Relaxed structures: MgGeNb2O8

One point defect at a time was put into MgGeNb2O8: O vacancy (site 2 of 8); O vacancy (site 4 of 8); Mg interstitial. The perfect cell has 36 atoms. Its lattice was held, and the atoms relaxed.

MgGeNb2O8 (Cm), relaxed in HSE06:
{"group": "Cm", "cell": {"a": 12.459, "b": 3.806, "c": 6.569, "beta": 107.41}, "sites": [["Ge", "2a", 0.3009, 0.5, 0.1824], ["Mg", "2a", 0.1975, 0, 0.8128], ["Nb", "2a", 0.1025, 0, 0.2248], ["Nb", "2a", 0.3938, 0.5, 0.7654], ["O", "2a", 0.0478, 0, 0.8671], ["O", "2a", 0.133, 0, 0.5009], ["O", "2a", 0.1448, 0.5, 0.1963], ["O", "2a", 0.2501, 0.5, 0.8824], ["O", "2a", 0.2645, 0, 0.1669], ["O", "2a", 0.3572, 0.5, 0.4726], ["O", "2a", 0.3657, 0, 0.7861], ["O", "2a", 0.4421, 0.5, 0.1421]]}

A neutral O vacancy (site 2 of 8) in MgGeNb2O8 (Cm), 36-atom cell, relaxed in HSE06:
35
Lattice="1.992 -3.8062 -6.2595 -4.2372 1.9031 -6.2854 6.2292 5.7094 0.0259" pbc="T T T"
O -0.97 0.007 -11.16
Nb -1.406 -1.882 -11.084
O 1.374 3.775 -9.412
O 1.282 -0.244 -9.34
O 4.665 3.803 -9.249
Nb 1.258 3.801 -7.676
Nb 1.116 0.011 -7.625
O 0.639 1.888 -7.527
Ge 4.814 -0.049 -7.389
Ge -1.425 1.948 -7.427
Ge 4.998 3.816 -7.407
O -0.995 0.068 -7.306
O 5.233 1.828 -7.265
O -0.926 3.807 -7.328
O 3.076 3.803 -7.162
O 2.976 -0.086 -7.13
O 4.88 -0.032 -5.488
O -1.378 1.923 -5.55
O 7.333 2.032 -5.457
O 1.151 3.798 -5.454
O 1.103 -0.108 -5.444
O 4.867 3.821 -5.447
Mg -0.872 0.032 -5.07
Mg 5.366 1.896 -5.077
Mg -0.81 3.783 -5.051
O 3.22 1.881 -4.947
O 3.191 5.727 -4.943
Nb 2.844 -0.016 -4.795
Nb 2.875 3.806 -4.795
O -0.767 0.265 -3.104
O 2.715 0.026 -2.963
O 2.732 3.787 -2.959
Nb 5.348 5.695 -1.36
O 4.891 3.812 -1.255
O 0.974 0.088 -0.916

A neutral O vacancy (site 2 of 8) in MgGeNb2O8 (Cm), 36-atom cell, relaxed in PBEsol:
35
Lattice="2.0059 -3.8133 -6.2709 -4.248 1.9066 -6.2909 6.254 5.7199 0.02" pbc="T T T"
O -0.949 0.008 -11.175
Nb -1.399 -1.882 -11.115
O 1.394 3.776 -9.433
O 1.293 -0.276 -9.349
O 4.675 3.809 -9.277
Nb 1.276 3.808 -7.68
Nb 1.12 0.022 -7.624
O 0.661 1.893 -7.541
Ge 4.833 -0.054 -7.404
Ge -1.431 1.956 -7.437
Ge 5.036 3.823 -7.432
O -0.993 0.074 -7.314
O 5.259 1.824 -7.277
O -0.912 3.814 -7.335
O 3.1 3.81 -7.166
O 2.99 -0.091 -7.128
O 1.105 -0.139 -5.463
O 4.914 -0.033 -5.487
O -1.37 1.927 -5.548
O 7.359 2.072 -5.487
O 1.158 3.804 -5.475
O 4.895 3.83 -5.439
Mg -0.872 0.033 -5.071
Mg 5.39 1.902 -5.091
O 3.234 1.882 -4.974
Mg -0.801 3.787 -5.046
O 3.2 5.741 -4.969
Nb 2.865 -0.018 -4.817
Nb 2.9 3.813 -4.818
O -0.779 0.296 -3.107
O 2.719 0.032 -2.976
O 2.742 3.79 -2.972
Nb 5.363 5.696 -1.358
O 4.926 3.818 -1.266
O 0.973 0.095 -0.906

A neutral O vacancy (site 2 of 8) in MgGeNb2O8 (Cm), 36-atom cell, relaxed in r2SCAN:
35
Lattice="2.0024 -3.8121 -6.2842 -4.2353 1.9061 -6.3026 6.2377 5.7182 0.0184" pbc="T T T"
O -0.941 0.006 -11.201
Nb -1.393 -1.885 -11.119
O 1.38 3.782 -9.459
O 1.293 -0.257 -9.386
O 4.677 3.808 -9.279
Nb 1.127 0.004 -7.658
Nb 1.265 3.808 -7.709
O 0.643 1.889 -7.554
Ge 4.833 -0.048 -7.414
Ge -1.416 1.95 -7.446
Ge 5.008 3.821 -7.437
O -0.996 0.059 -7.328
O 5.239 1.839 -7.293
O -0.925 3.813 -7.349
O 2.994 -0.088 -7.155
O 3.09 3.809 -7.19
O -1.357 1.923 -5.567
O 1.106 -0.121 -5.466
O 4.909 -0.029 -5.509
O 7.345 2.049 -5.488
O 1.153 3.804 -5.477
O 4.891 3.827 -5.468
Mg -0.865 0.03 -5.091
Mg 5.381 1.901 -5.106
Mg -0.804 3.788 -5.07
O 3.236 1.884 -4.974
O 3.206 5.737 -4.973
Nb 2.856 -0.017 -4.811
Nb 2.886 3.812 -4.811
O -0.772 0.276 -3.127
O 2.72 0.024 -2.968
O 2.737 3.795 -2.964
Nb 5.356 5.713 -1.377
O 4.891 3.821 -1.264
O 0.98 0.091 -0.919

A neutral O vacancy (site 4 of 8) in MgGeNb2O8 (Cm), 36-atom cell, relaxed in HSE06:
35
Lattice="1.992 -3.8062 -6.2595 -4.2372 1.9031 -6.2854 6.2292 5.7094 0.0259" pbc="T T T"
O -1.043 0.006 -11.191
Nb -1.336 -1.906 -11.078
O 1.341 -0.026 -9.412
O 1.396 3.842 -9.419
O 4.606 3.776 -9.193
Nb 1.163 0 -7.683
Nb 1.17 3.806 -7.686
O 0.582 1.909 -7.554
O 0.591 -1.915 -7.49
Ge 4.844 -0.009 -7.383
Ge -1.405 1.9 -7.442
Ge 4.823 3.82 -7.407
O -0.964 -0.008 -7.341
O -0.962 3.824 -7.335
O 5.297 1.892 -7.232
O 3.003 0.009 -7.143
O -3.262 1.904 -7.074
O 2.983 3.799 -7.107
O -1.35 1.903 -5.58
O 1.122 0.037 -5.46
O 4.871 -0.01 -5.493
O 4.877 3.815 -5.514
O 1.119 3.777 -5.431
Mg -0.842 0.008 -5.093
Mg 5.35 1.908 -5.072
Mg -0.847 3.793 -5.101
O 3.255 1.904 -4.896
O 3.218 5.702 -4.909
Nb 2.827 0.004 -4.796
Nb 2.833 3.807 -4.787
O -0.551 -0.016 -3.142
O 2.666 0.01 -2.96
O 2.736 3.825 -2.944
Nb 5.405 5.71 -1.397
O 4.84 3.811 -1.184

A neutral O vacancy (site 4 of 8) in MgGeNb2O8 (Cm), 36-atom cell, relaxed in PBEsol:
35
Lattice="2.0059 -3.8133 -6.2709 -4.248 1.9066 -6.2909 6.254 5.7199 0.02" pbc="T T T"
O -1.042 0.002 -11.215
Nb -1.298 -1.91 -11.095
O 1.353 -0.029 -9.439
O 1.427 3.858 -9.438
O 4.636 3.78 -9.22
Nb 1.164 0.004 -7.693
Nb 1.174 3.809 -7.69
O 0.596 1.914 -7.571
O 0.604 -1.925 -7.498
Ge -1.422 1.903 -7.465
Ge 4.867 -0.009 -7.401
Ge 4.847 3.826 -7.418
O -0.956 -0.015 -7.348
O -0.954 3.837 -7.341
O 5.324 1.897 -7.245
O 3.018 0.005 -7.149
O 3.002 3.812 -7.106
O -3.293 1.906 -7.033
O -1.362 1.905 -5.551
O 1.121 0.044 -5.49
O 4.9 -0.009 -5.495
O 1.122 3.78 -5.453
O 4.91 3.822 -5.509
Mg -0.834 0.003 -5.097
Mg 5.373 1.911 -5.079
Mg -0.843 3.805 -5.113
O 3.276 1.909 -4.916
O 3.237 5.714 -4.921
Nb 2.843 0.007 -4.832
Nb 2.852 3.81 -4.811
O -0.503 -0.024 -3.154
O 2.664 0.012 -2.992
O 2.745 3.834 -2.958
Nb 5.416 5.721 -1.408
O 4.86 3.824 -1.181

A neutral O vacancy (site 4 of 8) in MgGeNb2O8 (Cm), 36-atom cell, relaxed in r2SCAN:
35
Lattice="2.0024 -3.8121 -6.2842 -4.2353 1.9061 -6.3026 6.2377 5.7182 0.0184" pbc="T T T"
O -1.019 0.004 -11.227
Nb -1.32 -1.909 -11.109
O 1.353 -0.025 -9.462
O 1.412 3.852 -9.465
O 4.623 3.777 -9.226
Nb 1.171 0.002 -7.719
Nb 1.178 3.81 -7.719
O 0.586 1.912 -7.584
O 0.596 -1.917 -7.522
Ge -1.407 1.904 -7.463
O -0.967 -0.009 -7.365
Ge 4.857 -0.009 -7.409
O -0.965 3.83 -7.356
Ge 4.836 3.825 -7.432
O 5.303 1.896 -7.263
O 3.018 0.008 -7.17
O -3.261 1.911 -7.086
O 3 3.804 -7.133
O -1.338 1.905 -5.589
O 1.124 0.04 -5.488
O 4.897 -0.009 -5.514
O 1.121 3.778 -5.455
O 4.905 3.82 -5.535
Mg -0.834 0.006 -5.115
Mg 5.374 1.911 -5.101
Mg -0.842 3.8 -5.124
O 3.277 1.907 -4.916
O 3.24 5.712 -4.934
Nb 2.837 0.006 -4.814
Nb 2.845 3.811 -4.803
O -0.537 -0.022 -3.167
O 2.662 0.011 -2.969
O 2.74 3.835 -2.949
Nb 5.408 5.719 -1.417
O 4.843 3.817 -1.19

A neutral Mg interstitial in MgGeNb2O8 (Cm), 36-atom cell, spin-polarized, relaxed in HSE06:
37
Lattice="1.992 -3.8062 -6.2595 -4.2372 1.9031 -6.2854 6.2292 5.7094 0.0259" pbc="T T T"
Nb -1.372 -1.891 -11.128
O -0.942 0.029 -10.986
O 1.361 3.84 -9.467
O 1.666 -0.457 -9.392
O 4.657 3.78 -9.267
Nb 1.035 -0.023 -7.737
Nb 1.152 3.808 -7.732
O 0.518 1.957 -7.622
O -1.047 0.057 -7.469
O 0.436 -1.903 -7.364
Ge 4.837 -0.035 -7.382
O 5.186 1.845 -7.375
Ge -1.411 1.928 -7.445
Ge 4.801 3.83 -7.444
O -0.963 3.804 -7.29
O 3.055 -0.254 -7.104
O 2.998 3.845 -7.146
O 1.133 0.043 -5.552
O 4.905 -0.01 -5.467
O 7.382 1.85 -5.497
O -1.358 1.877 -5.538
O 1.142 3.806 -5.488
O 4.849 3.834 -5.513
O 3.232 1.9 -5.056
Mg 5.4 1.914 -5.111
Mg -0.814 0.011 -5.028
Mg -0.807 3.776 -5.037
Nb 2.868 -0.009 -4.914
Nb 2.857 3.805 -4.855
O 3.265 5.688 -4.802
O -0.358 0.4 -3.137
O 2.537 0.297 -3.031
O 2.555 3.52 -2.999
Mg 1.128 1.87 -2.703
Nb 5.274 5.731 -1.43
O 4.757 3.754 -1.306
O 1.052 0.297 -0.869

A neutral Mg interstitial in MgGeNb2O8 (Cm), 36-atom cell, spin-polarized, relaxed in r2SCAN:
37
Lattice="2.0024 -3.8121 -6.2842 -4.2353 1.9061 -6.3026 6.2377 5.7182 0.0184" pbc="T T T"
Nb -1.352 -1.895 -11.152
O -0.914 0.026 -11.012
O 1.36 3.843 -9.519
O 1.667 -0.455 -9.431
O 4.662 3.785 -9.292
Nb 1.053 -0.016 -7.757
Nb 1.166 3.815 -7.767
O 0.516 1.947 -7.677
O -1.038 0.052 -7.49
Ge -1.406 1.936 -7.466
Ge 4.819 3.836 -7.467
O 0.458 -1.907 -7.404
Ge 4.846 -0.04 -7.419
O 5.202 1.854 -7.403
O -0.952 3.809 -7.304
O 3.019 3.858 -7.164
O 3.06 -0.28 -7.134
O 1.136 0.044 -5.574
O -1.338 1.879 -5.552
O 4.928 -0.01 -5.496
O 7.395 1.845 -5.529
O 1.144 3.821 -5.515
O 4.885 3.84 -5.534
O 3.252 1.902 -5.092
Mg 5.415 1.915 -5.144
Mg -0.799 3.784 -5.058
Mg -0.806 0.009 -5.04
Nb 2.885 -0.009 -4.923
Nb 2.871 3.81 -4.875
O 3.294 5.697 -4.811
O -0.361 0.405 -3.144
O 2.527 0.31 -3.039
O 2.541 3.506 -3.011
Mg 1.121 1.881 -2.726
O 4.748 3.776 -1.358
Nb 5.292 5.733 -1.428
O 1.05 0.31 -0.865
